Relaxed structures from a DFT study of Y on Si's site in Si3N4 (P63/m)

They can include metastable forms and reference structures, such as a clean host or a free molecule. Learned potentials proposed many of the starting structures, and made any amorphous part.

A periodic cell (N48Si35Y, charge +2, net moment 3 μB), relaxed in DD-RSH-CAM:
84
Lattice="3.8028 -6.5866 5.8122 -7.6055 0 5.8122 -3.8028 -6.5866 -5.8122" pbc="T T T"
N -2.805 -8.749 -2.178
N -6.246 -6.377 -2.166
N -2.358 -4.551 -2.19
Si -3.965 -3.939 -2.18
N -1.028 -11.249 -0.809
Si -3.621 -9.256 -0.734
N -5.184 -8.524 -0.73
N -9.073 -6.751 -0.711
N -1.477 -6.745 -0.736
Si -6.176 -5.406 -0.719
Si -1.577 -5.013 -0.728
N -4.758 -4.429 -0.722
N -1.36 -1.862 -0.735
Y -0.045 -12.698 0.613
N -7.587 -8.772 0.748
N -2.816 -8.757 0.726
N 0.036 -8.472 0.703
Si -6.005 -8.078 0.729
Si -8.916 -7.725 0.733
Si -1.556 -7.627 0.719
N -6.196 -6.359 0.729
N -2.392 -4.544 0.728
Si -4.001 -3.916 0.73
N -3.841 -2.198 0.69
Si -2.288 -1.548 0.712
Si -2.591 -12.036 2.196
Si -5.44 -11.628 2.184
N -3.857 -10.934 2.159
Si -3.629 -9.229 2.186
N -5.203 -8.528 2.191
N -9.065 -6.769 2.186
N -1.471 -6.748 2.173
Si -6.179 -5.418 2.186
Si 1.39 -5.389 2.176
Si -9.098 -4.99 2.164
Si -1.589 -5.015 2.184
N -7.52 -4.353 2.217
N -4.785 -4.405 2.181
N 0.005 -4.356 2.161
Si -7.35 -2.651 2.181
Si 0.208 -2.656 2.18
N -1.357 -1.874 2.151
N -1.015 -11.317 2.339
N -0.021 -8.806 3.488
N -2.77 -8.752 3.606
Si -6.033 -8.092 3.649
Si 1.568 -8.089 3.584
Si -9.014 -7.732 3.647
Si -1.388 -7.723 3.607
N -6.207 -6.366 3.638
N 1.256 -6.404 3.568
N -2.423 -4.568 3.63
Si -4.007 -3.878 3.632
N -3.806 -2.163 3.622
N -6.58 -2.132 3.638
Si -2.219 -1.506 3.637
Si -5.183 -1.119 3.631
N -6.199 -11.16 3.653
Si -7.828 -10.539 3.712
N -7.632 -8.779 3.768
N -3.715 -10.935 5.048
Si 1.284 -5.42 5.006
Si -5.299 -11.556 5.1
Si -3.547 -9.232 5.069
N -5.133 -8.529 5.067
N -1.405 -6.784 5.066
Si -6.206 -5.386 5.064
Si -1.625 -5.058 5.081
N -7.591 -4.354 5.102
N -4.823 -4.355 5.08
N -0.051 -4.368 5.08
Si -7.391 -2.652 5.068
N -6.073 -11.173 6.546
N -2.781 -8.725 6.533
Si -5.832 -8.016 6.525
Si -1.395 -7.711 6.529
N 1.357 -6.382 6.523
N -6.138 -6.329 6.521
N -2.452 -4.625 6.534
Si -4.014 -3.905 6.55
N -6.631 -2.042 6.533
N -5.131 -8.519 7.99
N -1.385 -6.762 7.987
N -4.814 -4.375 8.002

A periodic cell (N48Si35Y, charge +1, net moment 2 μB), relaxed in DD-RSH-CAM:
84
Lattice="3.8028 -6.5866 5.8122 -7.6055 0 5.8122 -3.8028 -6.5866 -5.8122" pbc="T T T"
N -2.81 -8.741 -2.178
N -2.348 -4.538 -2.197
N -6.341 -6.404 -2.136
N -1.037 -11.236 -0.843
Si -3.627 -9.255 -0.735
N -5.196 -8.534 -0.73
N -9.068 -6.75 -0.71
N -1.471 -6.744 -0.735
Si -6.174 -5.423 -0.729
Si -1.578 -5.007 -0.739
N -4.752 -4.444 -0.735
N -1.374 -1.88 -0.734
Y -0.082 -12.564 0.703
N -7.596 -8.771 0.747
N -2.829 -8.741 0.719
N 0.033 -8.485 0.716
Si -6.008 -8.082 0.732
Si -8.932 -7.719 0.732
Si -1.555 -7.632 0.719
N -6.195 -6.364 0.735
N -2.39 -4.552 0.723
Si -4 -3.92 0.709
N -3.84 -2.199 0.692
Si -2.287 -1.531 0.715
Si -2.502 -12.004 2.238
Si -5.418 -11.633 2.182
N -3.841 -10.948 2.164
Si -3.619 -9.25 2.184
N -5.201 -8.538 2.191
N -9.056 -6.763 2.186
N -1.47 -6.75 2.171
Si -6.169 -5.423 2.184
Si 1.389 -5.392 2.181
Si -9.083 -4.979 2.17
Si -1.588 -5.018 2.181
N -7.501 -4.353 2.227
N -4.774 -4.417 2.171
N 0.005 -4.353 2.164
Si -7.346 -2.65 2.188
Si 0.196 -2.646 2.182
N -1.374 -1.882 2.163
N -1.009 -11.263 2.281
N -0.02 -8.815 3.504
N -6.189 -11.157 3.647
Si -0.197 -10.568 3.557
N -2.778 -8.74 3.607
Si -6.028 -8.097 3.649
Si 1.555 -8.1 3.591
Si -9.013 -7.729 3.645
Si -1.377 -7.736 3.605
N -6.2 -6.369 3.639
N 1.25 -6.408 3.571
N -2.423 -4.579 3.629
Si -4.007 -3.892 3.625
N -3.82 -2.185 3.621
N -6.58 -2.131 3.646
Si -2.246 -1.499 3.644
Si -5.178 -1.117 3.635
Si -7.82 -10.542 3.698
N -7.63 -8.778 3.754
N -3.703 -10.935 5.049
Si 1.289 -5.421 5.015
Si -5.285 -11.56 5.093
Si -3.544 -9.237 5.069
N -5.131 -8.525 5.073
N -1.407 -6.788 5.064
Si -6.209 -5.389 5.068
Si -1.62 -5.062 5.081
N -7.587 -4.352 5.105
N -4.817 -4.372 5.077
N -0.051 -4.368 5.075
Si -7.4 -2.642 5.075
N -6.022 -11.139 6.541
N -2.783 -8.727 6.535
Si -5.838 -8.024 6.532
Si -1.394 -7.713 6.53
N 1.346 -6.377 6.531
N -6.142 -6.334 6.525
N -2.445 -4.622 6.533
Si -4.01 -3.907 6.544
N -6.635 -2.048 6.54
N -5.127 -8.516 7.995
N -1.412 -6.772 7.985
N -4.81 -4.381 7.991

A periodic cell (N48Si35Y, net moment 1 μB), relaxed in DD-RSH-CAM:
84
Lattice="3.8028 -6.5866 5.8122 -7.6055 0 5.8122 -3.8028 -6.5866 -5.8122" pbc="T T T"
N -2.808 -8.736 -2.176
N -2.346 -4.551 -2.193
N -6.352 -6.402 -2.127
N -1.034 -11.259 -0.859
Si -3.613 -9.237 -0.72
N -5.195 -8.526 -0.727
N -9.064 -6.759 -0.72
N -1.445 -6.754 -0.733
Si -6.179 -5.412 -0.724
Si -1.571 -5.029 -0.735
N -4.749 -4.45 -0.729
N -1.373 -1.868 -0.732
Y -0.078 -12.543 0.703
N -7.595 -8.765 0.735
N -2.823 -8.717 0.722
N 0.011 -8.637 0.719
Si -6.008 -8.074 0.734
Si -8.933 -7.715 0.731
Si -1.423 -7.699 0.722
N -6.203 -6.356 0.739
N -2.383 -4.55 0.723
Si -3.992 -3.921 0.709
N -3.839 -2.196 0.701
Si -2.285 -1.526 0.715
Si -2.507 -12.002 2.243
Si -5.414 -11.625 2.182
N -3.838 -10.937 2.165
Si -3.61 -9.228 2.174
N -5.202 -8.532 2.189
N -9.049 -6.77 2.19
N -1.452 -6.758 2.175
Si -6.171 -5.412 2.19
Si 1.396 -5.395 2.165
Si -9.078 -4.989 2.173
Si -1.58 -5.04 2.176
N -4.769 -4.416 2.17
N -7.503 -4.341 2.227
N 0.006 -4.349 2.166
Si -7.381 -2.629 2.177
Si 0.199 -2.646 2.187
N -1.369 -1.868 2.165
N -1.007 -11.288 2.302
N -0.027 -8.819 3.542
N -6.187 -11.162 3.647
Si -0.192 -10.568 3.563
N -2.79 -8.725 3.614
Si 1.546 -8.102 3.586
Si -1.378 -7.732 3.606
N -6.195 -6.36 3.639
N 1.247 -6.408 3.564
N -2.418 -4.579 3.625
Si -4.001 -3.89 3.622
N -3.817 -2.182 3.613
N -6.594 -2.119 3.636
Si -2.244 -1.494 3.647
Si -5.182 -1.12 3.627
Si -7.819 -10.534 3.698
N -7.628 -8.779 3.723
Si -6.033 -8.094 3.651
Si -9.003 -7.729 3.653
N -3.706 -10.923 5.048
Si 1.286 -5.421 5.004
Si -5.282 -11.567 5.092
Si -3.576 -9.214 5.072
N -5.164 -8.524 5.08
N -1.406 -6.781 5.069
Si -6.2 -5.389 5.08
Si -1.615 -5.055 5.079
N -4.813 -4.356 5.071
N -0.047 -4.357 5.076
N -7.585 -4.346 5.1
Si -7.404 -2.639 5.071
N -6.004 -11.182 6.542
N -2.792 -8.717 6.533
Si -5.984 -8.048 6.529
Si -1.398 -7.713 6.528
N 1.35 -6.37 6.53
N -6.115 -6.31 6.522
N -2.442 -4.614 6.532
Si -4.01 -3.901 6.543
N -6.637 -2.042 6.538
N -5.162 -8.518 7.984
N -1.409 -6.767 7.981
N -4.809 -4.37 7.991

A periodic cell (N48Si35Y, charge -1), relaxed in DD-RSH-CAM:
84
Lattice="3.8028 -6.5866 5.8122 -7.6055 0 5.8122 -3.8028 -6.5866 -5.8122" pbc="T T T"
N -2.794 -8.746 -2.177
N -2.401 -4.585 -2.188
N -6.3 -6.461 -2.109
Si -4.036 -3.964 -2.072
N -1.231 -11.067 -1.092
Si -3.572 -9.297 -0.727
N -5.152 -8.565 -0.707
N -8.979 -6.825 -0.749
N -1.482 -6.747 -0.742
Si -6.196 -5.449 -0.705
Si -1.581 -5.029 -0.733
N -1.379 -1.948 -0.743
N -4.773 -4.469 -0.61
Y -0.369 -10.491 0.731
N -7.586 -8.778 0.708
N -2.707 -8.831 0.731
N 0.057 -8.431 0.745
Si -5.999 -8.107 0.736
Si -8.967 -7.733 0.726
Si -1.387 -7.637 0.734
N -2.377 -4.567 0.744
N -3.787 -2.189 0.732
Si -2.199 -1.493 0.722
N -6.192 -6.39 0.754
Si -3.973 -3.91 0.776
Si -5.436 -11.673 2.171
N -3.866 -10.997 2.164
Si -3.581 -9.295 2.187
N -5.161 -8.557 2.183
N -8.969 -6.822 2.205
N -1.503 -6.75 2.209
Si -6.191 -5.438 2.195
Si 1.409 -5.4 2.164
Si -9.127 -5.092 2.185
Si -1.57 -5.035 2.199
N -7.546 -4.391 2.23
N -4.785 -4.431 2.195
N 0.021 -4.37 2.19
Si -7.384 -2.678 2.182
Si 0.219 -2.654 2.179
N -1.368 -1.953 2.182
Si -2.522 -12.07 2.271
N -1.228 -11.084 2.547
Si -7.833 -10.517 3.538
N 1.28 -6.451 3.547
N -6.234 -11.223 3.63
N -2.798 -8.753 3.633
N -0.029 -8.83 3.64
Si -6.003 -8.112 3.646
Si 1.558 -8.148 3.595
Si -1.39 -7.752 3.623
N -6.179 -6.382 3.646
N -2.415 -4.592 3.642
Si -3.995 -3.912 3.62
N -6.577 -2.166 3.63
N -3.791 -2.22 3.605
Si -5.16 -1.172 3.622
N -7.596 -8.797 3.653
Si -8.982 -7.75 3.653
Si -2.209 -1.555 3.654
N -3.746 -10.98 5.036
Si 1.289 -5.483 4.988
N -4.816 -4.365 5.04
Si -5.328 -11.687 5.072
Si -3.585 -9.268 5.082
N -5.153 -8.541 5.09
N -1.415 -6.808 5.083
Si -6.198 -5.39 5.069
Si -1.618 -5.085 5.089
N -7.591 -4.367 5.091
N -0.054 -4.411 5.089
Si -7.393 -2.648 5.08
N -6.018 -11.306 6.535
N -2.773 -8.778 6.538
Si -5.961 -7.992 6.533
Si -1.378 -7.757 6.532
N -6.055 -6.275 6.513
N 1.422 -6.348 6.535
N -2.457 -4.646 6.525
Si -4.008 -3.899 6.483
N -6.588 -2.146 6.535
N -4.81 -4.376 7.899
N -5.152 -8.543 7.979
N -1.406 -6.808 7.98

A periodic cell (N48Si35Y, charge +3, net moment 2 μB), relaxed in DD-RSH-CAM:
84
Lattice="3.8028 -6.5866 5.8122 -7.6055 0 5.8122 -3.8028 -6.5866 -5.8122" pbc="T T T"
N -2.842 -8.754 -2.171
Si -1.432 -7.771 -2.154
N -6.262 -6.428 -2.181
N -2.397 -4.55 -2.203
N -1.14 -11.021 -0.841
Si -3.716 -9.274 -0.772
N -1.545 -6.753 -0.756
Si -1.558 -5.015 -0.792
N -5.26 -8.571 -0.734
N -9.03 -6.792 -0.705
Si -6.197 -5.478 -0.75
N -4.797 -4.449 -0.724
N -1.391 -2.009 -0.736
Y -0.85 -9.59 0.721
N -2.98 -8.555 0.72
Si -6.069 -8.122 0.728
Si -9.008 -7.757 0.737
Si -2.334 -6.927 0.731
N -6.186 -6.396 0.726
N -2.512 -4.954 0.74
Si -4.058 -3.964 0.734
N -3.768 -2.271 0.682
Si -2.209 -1.521 0.717
N -7.645 -8.8 0.768
N -3.843 -10.981 2.143
Si -2.456 -12.049 2.188
Si -3.698 -9.276 2.215
N -5.256 -8.565 2.204
N -9.026 -6.807 2.197
N -1.52 -6.758 2.201
Si -6.208 -5.468 2.182
Si 1.381 -5.444 2.203
N -4.816 -4.451 2.194
N -7.564 -4.403 2.211
N 0.008 -4.392 2.167
Si -7.261 -2.711 2.227
Si 0.19 -2.666 2.175
N -1.415 -2.031 2.17
N -1.116 -11.039 2.276
Si -9.11 -5.103 2.26
Si -1.556 -5.023 2.286
N 0.019 -8.811 3.407
N -6.225 -11.202 3.617
Si -7.85 -10.563 3.643
Si -0.24 -10.545 3.601
N -2.739 -8.803 3.574
Si 1.61 -8.1 3.622
Si -1.368 -7.762 3.6
N -6.257 -6.388 3.645
N 1.306 -6.413 3.62
N -3.829 -2.222 3.625
Si -2.26 -1.547 3.615
Si -5.17 -1.162 3.643
Si -6.034 -8.092 3.661
N -2.441 -4.597 3.67
Si -4.037 -3.922 3.651
N -6.517 -2.23 3.685
N -7.629 -8.803 3.861
Si -5.307 -11.687 4.971
N -3.754 -10.992 5.043
Si -3.464 -9.303 5.044
N -4.964 -8.415 5
N -1.391 -6.837 5.066
Si 1.335 -5.456 5.074
Si -6.229 -5.442 5.085
Si -1.621 -5.102 5.109
N -7.6 -4.392 5.128
N -4.836 -4.442 5.092
N -0.046 -4.395 5.11
Si -7.387 -2.666 5.102
N -6.009 -11.041 6.526
N -2.725 -8.815 6.537
Si -5.449 -7.963 6.543
Si -1.328 -7.772 6.531
N -6.193 -6.449 6.543
N 1.346 -6.409 6.534
N -2.467 -4.657 6.535
Si -4.033 -3.934 6.536
N -6.261 -9.787 6.551
N -6.611 -2.163 6.553
N -1.408 -6.823 7.986
Si -1.619 -5.098 7.961
N -4.826 -4.434 7.974
N -4.942 -8.399 8.08

A periodic cell (N48Si35Y, atomic moments summing to 0.7 μB), relaxed in r2SCAN:
84
Lattice="3.8028 -6.5866 5.8122 -7.6055 0 5.8122 -3.8028 -6.5866 -5.8122" pbc="T T T"
N -2.806 -8.738 -2.169
N -2.349 -4.55 -2.183
N -6.354 -6.408 -2.126
N -1.031 -11.253 -0.831
Si -3.611 -9.241 -0.713
N -5.195 -8.533 -0.724
N -9.064 -6.755 -0.71
N -1.444 -6.757 -0.719
Si -6.184 -5.42 -0.721
Si -1.574 -5.033 -0.725
N -4.752 -4.459 -0.73
N -1.366 -1.873 -0.725
Y -0.072 -12.584 0.712
N -7.595 -8.772 0.745
N -2.82 -8.724 0.729
N 0.008 -8.679 0.726
Si -6.005 -8.083 0.741
Si -8.928 -7.717 0.74
Si -1.407 -7.722 0.73
N -6.206 -6.365 0.743
N -2.387 -4.549 0.731
Si -3.998 -3.928 0.713
N -3.845 -2.202 0.704
Si -2.289 -1.534 0.72
Si -2.509 -12.006 2.243
Si -5.419 -11.626 2.189
N -3.842 -10.943 2.169
Si -3.606 -9.235 2.179
N -5.199 -8.54 2.198
N -9.051 -6.767 2.198
N -1.451 -6.763 2.177
Si -6.177 -5.422 2.196
Si 1.394 -5.408 2.172
Si -9.089 -4.983 2.178
Si -1.582 -5.045 2.18
N -4.775 -4.424 2.175
N 0.007 -4.356 2.172
N -7.507 -4.348 2.234
Si 0.203 -2.654 2.193
Si -7.377 -2.636 2.185
N -1.364 -1.872 2.168
N -1.008 -11.281 2.287
N -0.025 -8.823 3.545
Si -0.196 -10.572 3.558
N -2.787 -8.733 3.621
Si 1.551 -8.106 3.594
Si -1.378 -7.734 3.609
N -6.199 -6.372 3.645
N 1.246 -6.412 3.577
N -2.422 -4.581 3.629
Si -4.008 -3.898 3.629
N -3.82 -2.188 3.617
N -6.59 -2.125 3.644
Si -5.183 -1.119 3.636
N -6.19 -11.158 3.654
Si -7.821 -10.538 3.715
N -7.628 -8.782 3.736
Si -6.026 -8.103 3.662
Si -9.004 -7.727 3.664
Si -2.244 -1.501 3.65
Si 1.286 -5.423 5.018
Si -5.292 -11.561 5.103
N -3.709 -10.929 5.054
Si -3.572 -9.221 5.081
N -5.158 -8.533 5.091
N -1.409 -6.783 5.071
Si -6.204 -5.404 5.091
Si -1.619 -5.057 5.084
N -7.585 -4.355 5.11
N -4.82 -4.364 5.081
N -0.049 -4.36 5.084
Si -7.397 -2.648 5.079
N -2.788 -8.724 6.542
Si -5.998 -8.076 6.539
Si -1.4 -7.712 6.533
N 1.331 -6.38 6.537
N -6.12 -6.331 6.531
N -2.447 -4.618 6.538
N -6.627 -2.053 6.546
N -6.023 -11.163 6.55
Si -4.017 -3.909 6.554
N -5.156 -8.525 7.994
N -1.414 -6.768 7.989
N -4.813 -4.376 8.008
